Crystal record: CdMgZnSSe2 (Cc)

CdMgZnSSe2 was modelled from CdZn2SSe2 (Imm2; itself made from ZnSe by substitution) by replacing 50% of the Zn by Mg in an ordered pattern.

HSE06: hybrid DFT (our DFT code), gave the structure
r2SCAN: meta-GGA DFT (our DFT code), relaxed for itself
PBEsol+U: plane-wave DFT (VASP; U = 7.5 eV on Zn d), at the HSE06 geometry

Computing times, on virtual CPUs of a shared AMD EPYC server
Method | k-points | One run
HSE06 (our DFT code) | 3×3×3 | 2.1 min on 2 CPUs
r2SCAN (our DFT code) | 4×4×4 | 2.2 min on 1 CPU
PBEsol+U (VASP) | 4×4×4 | not given
TASK (VASP) | 4×4×4 | not given
r2SCAN+D4 (our DFT code) | 4×4×4 | 1.7 min on 2 CPUs
PBE0-1/3 (our DFT code) | 3×3×3 | 2.3 min on 2 CPUs
One run is the wall time to compute the 12-atom cell from scratch, at fixed geometry with those k-points, plus any analysis of its bands, orbitals and charges, which differs between methods. Semilocal runs correct the energies, forces and stresses of HSE06 (our DFT code) and PBE0-1/3 (our DFT code) for a coarse k-mesh, and a single run's time leaves them out.

The formation energy's elemental references include the S8 molecule. The HSE06 k-mesh is coarse, which can put its gap about 0.05 eV off.

The crystal is monoclinic, Cc (No. 9), with a = 7.160 Å, b = 12.363 Å, c = 7.151 Å, β = 109.3°. Its sites are S 4a (0.366, 0.7440, 0.385); Zn 4a (0.252, 0.5857, 0.496); Mg 4a (0.254, 0.0892, 0.997); Se 4a (0.373, 0.4243, 0.364), 4a (0.387, 0.0809, 0.377); Cd 4a (0.244, 0.7476, 0.006).

At 0 K, HSE06 finds no imaginary vibration at the zone centre. Its HSE06 energy of mixing from CdZn2SSe2 and CdMg2SSe2 in the Imm2 structure is +4 meV/atom.

Band gap (eV): HSE06 gives 2.62, r2SCAN gives 2.17, PBEsol+U gives 1.60
Formation energy (eV/atom): HSE06 gives −1.036, r2SCAN gives −1.058
Volume per atom (Å³): HSE06 gives 24.89, r2SCAN gives 24.67
Harmonic-mean electron mass (m_e): r2SCAN gives 0.174
Harmonic-mean hole mass (m_e): r2SCAN gives 0.41

In HSE06 the gap is direct in this ordered cell. PBE0-1/3 typically makes a semiconductor's gap 1.1 eV too wide. The hybrid PBE0-1/3 in our DFT code disagrees on the band gap, giving 3.88 eV. TASK in the program VASP disagrees on the band gap, giving 3.28 eV.